Relaxed structures: Pt2S3Te

In Pt2S3Te, every Pt atom was replaced by Ti, Sn or Hf. Each began in the structure of Pt2S3Te, and the atoms and the lattice relaxed within its symmetry.

Pt2S3Te (P3m1), relaxed in rVV10 (our DFT code):
{"group": "P3m1", "cell": {"a": 3.751, "c": 10.213}, "sites": [["Pt", "1a", 0, 0, 0.5127], ["Pt", "1a", 0, 0, 0.9778], ["S", "1b", "1/3", "2/3", 0.6293], ["S", "1c", "2/3", "1/3", 0.397], ["S", "1c", "2/3", "1/3", 0.8554], ["Te", "1b", "1/3", "2/3", 0.1278]]}

Pt2S3Te (P3m1), relaxed in LDA (VASP) (doubtful: it relaxed to a cell whose proportions differ from the given one's by over 8%):
{"group": "P3m1", "cell": {"a": 3.686, "c": 9.31}, "sites": [["Pt", "1a", 0, 0, 0.5101], ["Pt", "1a", 0, 0, 0.9789], ["S", "1b", "1/3", "2/3", 0.6335], ["S", "1c", "2/3", "1/3", 0.3896], ["S", "1c", "2/3", "1/3", 0.8505], ["Te", "1b", "1/3", "2/3", 0.1373]]}

Pt2S3Te (P3m1), relaxed in vdW-DF3-opt2 (Quantum ESPRESSO):
{"group": "P3m1", "cell": {"a": 3.715, "c": 9.727}, "sites": [["Pt", "1a", 0, 0, 0.5119], ["Pt", "1a", 0, 0, 0.9767], ["S", "1b", "1/3", "2/3", 0.6321], ["S", "1c", "2/3", "1/3", 0.3935], ["S", "1c", "2/3", "1/3", 0.8519], ["Te", "1b", "1/3", "2/3", 0.1339]]}

Pt2S3Te (P3m1), relaxed in r2SCAN+rVV10 (VASP):
{"group": "P3m1", "cell": {"a": 3.672, "c": 10.41}, "sites": [["Pt", "1a", 0, 0, 0.5168], ["Pt", "1a", 0, 0, 0.9742], ["S", "1b", "1/3", "2/3", 0.629], ["S", "1c", "2/3", "1/3", 0.4046], ["S", "1c", "2/3", "1/3", 0.8559], ["Te", "1b", "1/3", "2/3", 0.1195]]}

Pt2S3Te (P3m1), relaxed in HSE06+D3(BJ) (our DFT code) (doubtful: it relaxed to a cell whose proportions differ from the given one's by over 8%):
{"group": "P3m1", "cell": {"a": 3.654, "c": 9.401}, "sites": [["Pt", "1a", 0, 0, 0.5112], ["Pt", "1a", 0, 0, 0.9786], ["S", "1b", "1/3", "2/3", 0.6333], ["S", "1c", "2/3", "1/3", 0.3911], ["S", "1c", "2/3", "1/3", 0.8509], ["Te", "1b", "1/3", "2/3", 0.135]]}

Pt2S3Te (P3m1), relaxed in rev-vdW-DF2 (CP2K):
{"group": "P3m1", "cell": {"a": 3.715, "c": 10.158}, "sites": [["Pt", "1a", 0, 0, 0.5153], ["Pt", "1a", 0, 0, 0.9734], ["S", "1b", "1/3", "2/3", 0.6316], ["S", "1c", "2/3", "1/3", 0.3997], ["S", "1c", "2/3", "1/3", 0.8529], ["Te", "1b", "1/3", "2/3", 0.1272]]}

Ti2S3Te (P3m1), relaxed in r2SCAN+D3(BJ) (our DFT code):
{"group": "P3m1", "cell": {"a": 3.481, "c": 11.997}, "sites": [["S", "1b", "1/3", "2/3", 0.625], ["S", "1c", "2/3", "1/3", 0.3952], ["S", "1c", "2/3", "1/3", 0.8665], ["Te", "1b", "1/3", "2/3", 0.1311], ["Ti", "1a", 0, 0, 0.5105], ["Ti", "1a", 0, 0, 0.9717]]}

Ti2S3Te (P3m1), relaxed in rVV10 (our DFT code):
{"group": "P3m1", "cell": {"a": 3.524, "c": 12.06}, "sites": [["S", "1b", "1/3", "2/3", 0.6258], ["S", "1c", "2/3", "1/3", 0.3944], ["S", "1c", "2/3", "1/3", 0.8656], ["Te", "1b", "1/3", "2/3", 0.1329], ["Ti", "1a", 0, 0, 0.5105], ["Ti", "1a", 0, 0, 0.9709]]}

Ti2S3Te (P3m1), relaxed in LDA (VASP):
{"group": "P3m1", "cell": {"a": 3.393, "c": 11.595}, "sites": [["S", "1b", "1/3", "2/3", 0.6303], ["S", "1c", "2/3", "1/3", 0.3895], ["S", "1c", "2/3", "1/3", 0.8601], ["Te", "1b", "1/3", "2/3", 0.1382], ["Ti", "1a", 0, 0, 0.51], ["Ti", "1a", 0, 0, 0.9719]]}

Ti2S3Te (P3m1), relaxed in vdW-DF3-opt2 (Quantum ESPRESSO):
{"group": "P3m1", "cell": {"a": 3.465, "c": 11.914}, "sites": [["S", "1b", "1/3", "2/3", 0.6271], ["S", "1c", "2/3", "1/3", 0.3926], ["S", "1c", "2/3", "1/3", 0.8639], ["Te", "1b", "1/3", "2/3", 0.1346], ["Ti", "1a", 0, 0, 0.5101], ["Ti", "1a", 0, 0, 0.9718]]}

Ti2S3Te (P3m1), relaxed in HSE06+D3(BJ) (our DFT code):
{"group": "P3m1", "cell": {"a": 3.419, "c": 11.537}, "sites": [["S", "1b", "1/3", "2/3", 0.6287], ["S", "1c", "2/3", "1/3", 0.3888], ["S", "1c", "2/3", "1/3", 0.8623], ["Te", "1b", "1/3", "2/3", 0.1375], ["Ti", "1a", 0, 0, 0.5092], ["Ti", "1a", 0, 0, 0.9735]]}

Sn2S3Te (P3m1), relaxed in r2SCAN+D3(BJ) (our DFT code):
{"group": "P3m1", "cell": {"a": 3.761, "c": 12.36}, "sites": [["S", "1b", "1/3", "2/3", 0.6249], ["S", "1c", "2/3", "1/3", 0.3933], ["S", "1c", "2/3", "1/3", 0.8622], ["Sn", "1a", 0, 0, 0.5097], ["Sn", "1a", 0, 0, 0.9785], ["Te", "1b", "1/3", "2/3", 0.1314]]}

Sn2S3Te (P3m1), relaxed in rVV10 (our DFT code):
{"group": "P3m1", "cell": {"a": 3.825, "c": 12.265}, "sites": [["S", "1b", "1/3", "2/3", 0.6305], ["S", "1c", "2/3", "1/3", 0.3901], ["S", "1c", "2/3", "1/3", 0.8547], ["Sn", "1a", 0, 0, 0.5111], ["Sn", "1a", 0, 0, 0.9742], ["Te", "1b", "1/3", "2/3", 0.1394]]}

Sn2S3Te (P3m1), relaxed in LDA (VASP):
{"group": "P3m1", "cell": {"a": 3.707, "c": 11.911}, "sites": [["S", "1b", "1/3", "2/3", 0.6323], ["S", "1c", "2/3", "1/3", 0.3879], ["S", "1c", "2/3", "1/3", 0.8534], ["Sn", "1a", 0, 0, 0.5109], ["Sn", "1a", 0, 0, 0.9749], ["Te", "1b", "1/3", "2/3", 0.1407]]}

Sn2S3Te (P3m1), relaxed in vdW-DF3-opt2 (Quantum ESPRESSO):
{"group": "P3m1", "cell": {"a": 3.764, "c": 12.2}, "sites": [["S", "1b", "1/3", "2/3", 0.6302], ["S", "1c", "2/3", "1/3", 0.3894], ["S", "1c", "2/3", "1/3", 0.8555], ["Sn", "1a", 0, 0, 0.5106], ["Sn", "1a", 0, 0, 0.9752], ["Te", "1b", "1/3", "2/3", 0.139]]}

Sn2S3Te (P3m1), relaxed in HSE06+D3(BJ) (our DFT code):
{"group": "P3m1", "cell": {"a": 3.719, "c": 11.855}, "sites": [["S", "1b", "1/3", "2/3", 0.6281], ["S", "1c", "2/3", "1/3", 0.3885], ["S", "1c", "2/3", "1/3", 0.8587], ["Sn", "1a", 0, 0, 0.5091], ["Sn", "1a", 0, 0, 0.9791], ["Te", "1b", "1/3", "2/3", 0.1365]]}

Hf2S3Te (P3m1), relaxed in r2SCAN+D3(BJ) (our DFT code):
{"group": "P3m1", "cell": {"a": 3.704, "c": 12.283}, "sites": [["Hf", "1a", 0, 0, 0.5085], ["Hf", "1a", 0, 0, 0.9758], ["S", "1b", "1/3", "2/3", 0.6227], ["S", "1c", "2/3", "1/3", 0.3939], ["S", "1c", "2/3", "1/3", 0.8677], ["Te", "1b", "1/3", "2/3", 0.1314]]}

Hf2S3Te (P3m1), relaxed in rVV10 (our DFT code):
{"group": "P3m1", "cell": {"a": 3.736, "c": 12.263}, "sites": [["Hf", "1a", 0, 0, 0.5088], ["Hf", "1a", 0, 0, 0.9747], ["S", "1b", "1/3", "2/3", 0.6249], ["S", "1c", "2/3", "1/3", 0.3919], ["S", "1c", "2/3", "1/3", 0.865], ["Te", "1b", "1/3", "2/3", 0.1347]]}

Hf2S3Te (P3m1), relaxed in LDA (VASP):
{"group": "P3m1", "cell": {"a": 3.611, "c": 11.921}, "sites": [["Hf", "1a", 0, 0, 0.5079], ["Hf", "1a", 0, 0, 0.9757], ["S", "1b", "1/3", "2/3", 0.6271], ["S", "1c", "2/3", "1/3", 0.3879], ["S", "1c", "2/3", "1/3", 0.8628], ["Te", "1b", "1/3", "2/3", 0.1386]]}

Hf2S3Te (P3m1), relaxed in vdW-DF3-opt2 (Quantum ESPRESSO):
{"group": "P3m1", "cell": {"a": 3.67, "c": 12.203}, "sites": [["Hf", "1a", 0, 0, 0.5085], ["Hf", "1a", 0, 0, 0.9754], ["S", "1b", "1/3", "2/3", 0.6253], ["S", "1c", "2/3", "1/3", 0.3909], ["S", "1c", "2/3", "1/3", 0.8646], ["Te", "1b", "1/3", "2/3", 0.1354]]}

Hf2S3Te (P3m1), relaxed in r2SCAN+rVV10 (VASP):
{"group": "P3m1", "cell": {"a": 3.7, "c": 12.282}, "sites": [["Hf", "1a", 0, 0, 0.5086], ["Hf", "1a", 0, 0, 0.9755], ["S", "1b", "1/3", "2/3", 0.6228], ["S", "1c", "2/3", "1/3", 0.3942], ["S", "1c", "2/3", "1/3", 0.8674], ["Te", "1b", "1/3", "2/3", 0.1315]]}

Hf2S3Te (P3m1), relaxed in HSE06+D3(BJ) (our DFT code):
{"group": "P3m1", "cell": {"a": 3.663, "c": 11.828}, "sites": [["Hf", "1a", 0, 0, 0.5074], ["Hf", "1a", 0, 0, 0.977], ["S", "1b", "1/3", "2/3", 0.6268], ["S", "1c", "2/3", "1/3", 0.3873], ["S", "1c", "2/3", "1/3", 0.8632], ["Te", "1b", "1/3", "2/3", 0.1383]]}

Hf2S3Te (P3m1), relaxed in rev-vdW-DF2 (CP2K):
{"group": "P3m1", "cell": {"a": 3.687, "c": 12.181}, "sites": [["Hf", "1a", 0, 0, 0.5095], ["Hf", "1a", 0, 0, 0.9744], ["S", "1b", "1/3", "2/3", 0.6262], ["S", "1c", "2/3", "1/3", 0.3917], ["S", "1c", "2/3", "1/3", 0.8636], ["Te", "1b", "1/3", "2/3", 0.1346]]}

Hf2S3Te (P3m1), held on the lattice of Pt2S3Te, relaxed in r2SCAN+D3(BJ) (our DFT code):
{"group": "P3m1", "cell": {"a": 3.669, "c": 10.311}, "sites": [["Hf", "1a", 0, 0, 0.509], ["Hf", "1a", 0, 0, 0.9738], ["S", "1b", "1/3", "2/3", 0.6372], ["S", "1c", "2/3", "1/3", 0.3784], ["S", "1c", "2/3", "1/3", 0.8517], ["Te", "1b", "1/3", "2/3", 0.15]]}

Hf2S3Te (P3m1), held on the lattice of Pt2S3Te, relaxed in rVV10 (our DFT code):
{"group": "P3m1", "cell": {"a": 3.751, "c": 10.214}, "sites": [["Hf", "1a", 0, 0, 0.5098], ["Hf", "1a", 0, 0, 0.9719], ["S", "1b", "1/3", "2/3", 0.6374], ["S", "1c", "2/3", "1/3", 0.3791], ["S", "1c", "2/3", "1/3", 0.8512], ["Te", "1b", "1/3", "2/3", 0.1507]]}

Hf2S3Te (P3m1), held on the lattice of Pt2S3Te, relaxed in LDA (VASP) (doubtful: it relaxed to a cell whose proportions differ from the given one's by over 8%):
{"group": "P3m1", "cell": {"a": 3.686, "c": 9.309}, "sites": [["Hf", "1a", 0, 0, 0.5118], ["Hf", "1a", 0, 0, 0.969], ["S", "1b", "1/3", "2/3", 0.6407], ["S", "1c", "2/3", "1/3", 0.3752], ["S", "1c", "2/3", "1/3", 0.8476], ["Te", "1b", "1/3", "2/3", 0.1557]]}

Hf2S3Te (P3m1), held on the lattice of Pt2S3Te, relaxed in vdW-DF3-opt2 (Quantum ESPRESSO):
{"group": "P3m1", "cell": {"a": 3.715, "c": 9.729}, "sites": [["Hf", "1a", 0, 0, 0.5103], ["Hf", "1a", 0, 0, 0.9711], ["S", "1b", "1/3", "2/3", 0.6392], ["S", "1c", "2/3", "1/3", 0.3767], ["S", "1c", "2/3", "1/3", 0.8489], ["Te", "1b", "1/3", "2/3", 0.1537]]}

Hf2S3Te (P3m1), held on the lattice of Pt2S3Te, relaxed in HSE06+D3(BJ) (our DFT code) (doubtful: it relaxed to a cell whose proportions differ from the given one's by over 8%):
{"group": "P3m1", "cell": {"a": 3.654, "c": 9.407}, "sites": [["Hf", "1a", 0, 0, 0.5099], ["Hf", "1a", 0, 0, 0.9721], ["S", "1b", "1/3", "2/3", 0.6411], ["S", "1c", "2/3", "1/3", 0.3739], ["S", "1c", "2/3", "1/3", 0.8467], ["Te", "1b", "1/3", "2/3", 0.1563]]}
